Relaxed structures: ZrNCl

Sheets with different numbers of (0001) layers were taken from layered ZrNCl, stacked as in the bulk. Each sheet stands free in vacuum, and its atoms and in-plane lattice relaxed.

A sheet of ZrNCl (R-3m), 3 layers, relaxed in PBE+D3(BJ) (VASP):
18
Lattice="3.6016 0 0 -1.8008 3.119 0 0 0 37.5642" pbc="T T F"
Cl 1.801 1.04 6.48
Zr 0 0 8.288
N 0 2.079 8.74
N 0 0 10.458
Zr 0 2.079 10.91
Cl 1.801 1.04 12.709
Cl 0 0 15.673
Zr 0 2.079 17.472
N 1.801 1.04 17.923
N 0 2.079 19.641
Zr 1.801 1.04 20.092
Cl 0 0 21.891
Cl 0 2.079 24.855
Zr 1.801 1.04 26.654
N 0 0 27.106
N 1.801 1.04 28.825
Zr 0 0 29.276
Cl 0 2.079 31.084

A sheet of ZrNCl (R-3m), 3 layers, relaxed in LDA (CP2K):
18
Lattice="3.5603 0 0 -1.7801 3.0833 0 0 0 37.5642" pbc="T T F"
Cl 1.78 1.028 6.749
Zr 0 0 8.514
N 0 2.056 8.964
N 0 0 10.659
Zr 0 2.056 11.11
Cl 1.78 1.028 12.875
Cl 0 0 15.719
Zr 0 2.056 17.484
N 1.78 1.028 17.935
N 0 2.056 19.629
Zr 1.78 1.028 20.08
Cl 0 0 21.845
Cl 0 2.056 24.689
Zr 1.78 1.028 26.455
N 0 0 26.905
N 1.78 1.028 28.6
Zr 0 0 29.05
Cl 0 2.056 30.816
